Relaxed structures: Hf3S5Se

The amount of As in a sheet of Hf3S5Se was varied, by putting it in place of one S atom (site 1 of 2) in cells of 36 and 9 atoms. In each cell the atoms and the in-plane lattice relaxed.

A sheet of Hf3S5Se, relaxed in r2SCAN (VASP):
9
Lattice="6.3372 0 0 -3.1686 5.4882 0 0 0 16.0695" pbc="T T F"
S 4.241 0 6.527
S 1.048 1.815 6.527
S -2.12 3.673 6.527
Hf 2.132 0 7.939
Hf -1.066 1.846 7.939
Hf 2.103 3.642 7.939
S 3.169 1.829 9.361
S 0 3.659 9.361
Se 0 0 9.552

A sheet of Hf3S5Se, relaxed in LDA (SIESTA):
9
Lattice="6.2029 0 0 -3.1014 5.3718 0 0 0 16.0695" pbc="T T F"
S 4.152 0 6.514
S 1.025 1.776 6.514
S -2.076 3.596 6.514
Hf 2.091 0 7.937
Hf -1.045 1.811 7.937
Hf 2.056 3.561 7.937
S 3.101 1.791 9.375
S 0 3.581 9.375
Se 0 0 9.568

As substituting for S (site 1 of 2) in a sheet of Hf3S5Se, 5% As, relaxed in r2SCAN (VASP):
36
Lattice="12.6487 0 0 -6.3243 10.9541 0 0 0 16.0695" pbc="T T F"
S 10.553 -0.001 6.519
S 1.033 1.811 6.509
S 7.371 1.809 6.516
S 4.214 3.677 6.509
S 10.531 3.664 6.514
S 1.072 5.479 6.516
S 7.394 5.479 6.514
S -2.115 7.288 6.514
S 4.209 7.292 6.519
S 1.048 9.14 6.519
S 7.367 9.143 6.516
S -2.085 10.944 6.509
Hf 2.141 0.019 7.928
Hf 8.447 0.002 7.934
Hf -1.064 1.845 7.935
Hf 5.237 1.845 7.928
Hf 2.108 3.613 7.928
Hf 8.414 3.632 7.928
Hf -1.028 5.471 7.928
Hf 5.291 5.476 7.935
Hf -4.224 7.328 7.928
Hf 2.099 7.314 7.934
Hf -1.066 9.111 7.935
Hf 5.265 9.115 7.934
S 9.483 1.827 9.36
S -0.006 3.65 9.361
S 6.326 3.657 9.361
S 0.001 7.299 9.36
S 6.327 7.305 9.36
S -3.158 9.124 9.361
S 3.162 9.128 9.366
Se -3.162 5.477 9.546
Se -0.003 0.006 9.553
As 3.162 1.826 9.61
Se 3.169 5.477 9.553
Se -0.003 10.948 9.553

As substituting for S (site 1 of 2) in a sheet of Hf3S5Se, 5% As, relaxed in PBEsol (VASP):
36
Lattice="12.4639 0 0 -6.2319 10.794 0 0 0 16.0695" pbc="T T F"
S 1.011 1.785 6.485
S 7.264 1.782 6.498
S 4.156 3.629 6.485
S 10.375 3.611 6.499
S 1.057 5.4 6.498
S 7.288 5.4 6.499
S -2.083 7.18 6.499
S 4.148 7.189 6.505
S 1.036 9.004 6.505
S 7.259 9.009 6.498
S -2.051 10.777 6.485
S 4.164 10.792 6.505
Hf 2.109 0.017 7.915
Hf 8.319 0.001 7.938
Hf -1.049 1.816 7.934
Hf 5.163 1.818 7.915
Hf 2.076 3.562 7.915
Hf 8.289 3.58 7.93
Hf -1.013 5.388 7.93
Hf 5.214 5.398 7.934
Hf -4.16 7.223 7.93
Hf 2.072 7.204 7.938
Hf -1.048 8.977 7.934
Hf 5.189 8.986 7.938
S 9.343 1.801 9.381
S 0 3.593 9.38
S 6.227 3.601 9.38
S 0.001 7.191 9.381
S 6.236 7.199 9.381
S -3.111 8.998 9.38
S 3.116 8.995 9.39
Se 0.003 0.01 9.572
As 3.116 1.799 9.614
Se -3.116 5.397 9.568
Se 3.123 5.389 9.572
Se -0.01 10.792 9.572

As substituting for S (site 1 of 2) in a sheet of Hf3S5Se, 5% As, relaxed in LDA (SIESTA):
36
Lattice="12.3689 0 0 -6.1845 10.7118 0 0 0 16.0695" pbc="T T F"
S 10.319 0 6.504
S 1.005 1.771 6.495
S 7.202 1.769 6.501
S 4.123 3.6 6.495
S 10.296 3.584 6.501
S 1.052 5.353 6.501
S 7.233 5.359 6.501
S -2.068 7.124 6.501
S 4.117 7.131 6.504
S -5.162 8.946 6.501
S 1.025 8.937 6.504
S -2.036 10.697 6.495
Hf 2.095 0.016 7.926
Hf 8.262 0.001 7.931
Hf -1.043 1.807 7.933
Hf 5.123 1.807 7.926
Hf 2.058 3.533 7.926
Hf 8.223 3.548 7.927
Hf -1 5.347 7.927
Hf 5.179 5.356 7.933
Hf -4.131 7.172 7.927
Hf 2.053 7.155 7.931
Hf -1.044 8.905 7.933
Hf 5.146 8.912 7.931
S 9.271 1.786 9.375
S -0.004 3.567 9.38
S 6.183 3.576 9.38
S 0.002 7.136 9.375
S 6.188 7.146 9.375
S -3.087 8.925 9.38
S 3.092 8.926 9.381
Se 12.363 0.005 9.573
As 3.092 1.785 9.602
Se -3.092 5.356 9.566
Se 3.1 5.358 9.573
Se -0.002 10.704 9.573

As substituting for S (site 1 of 2) in a sheet of Hf3S5Se, 20% As, spin-polarized, relaxed in r2SCAN (VASP):
9
Lattice="6.2931 0 0 -3.1465 5.4499 0 0 0 16.0695" pbc="T T F"
S 1.032 1.801 6.479
S -2.103 3.656 6.479
S 1.071 5.443 6.479
Hf 2.13 0.004 7.896
Hf 5.224 1.843 7.896
Hf 2.085 3.603 7.896
S 0 3.633 9.365
Se 0 0 9.563
As 3.147 1.817 9.617

As substituting for S (site 1 of 2) in a sheet of Hf3S5Se, 20% As, spin-polarized, relaxed in PBEsol (VASP):
9
Lattice="6.1858 0 0 -3.0929 5.357 0 0 0 16.0695" pbc="T T F"
S 1.009 1.77 6.457
S -2.064 3.598 6.457
S 1.055 5.345 6.457
Hf 2.092 0.002 7.894
Hf 5.138 1.81 7.894
Hf 2.049 3.545 7.894
S 0 3.571 9.394
Se 0 0 9.589
As 3.093 1.786 9.637

As substituting for S (site 1 of 2) in a sheet of Hf3S5Se, 20% As, spin-polarized, relaxed in LDA (SIESTA):
9
Lattice="6.1423 0 0 -3.0711 5.3194 0 0 0 16.0695" pbc="T T F"
S 0.999 1.756 6.462
S -2.05 3.576 6.462
S 1.05 5.306 6.462
Hf 2.082 0 7.895
Hf -1.041 1.803 7.895
Hf 2.031 3.516 7.895
S 0 3.546 9.39
Se 0 0 9.59
As 3.071 1.773 9.621
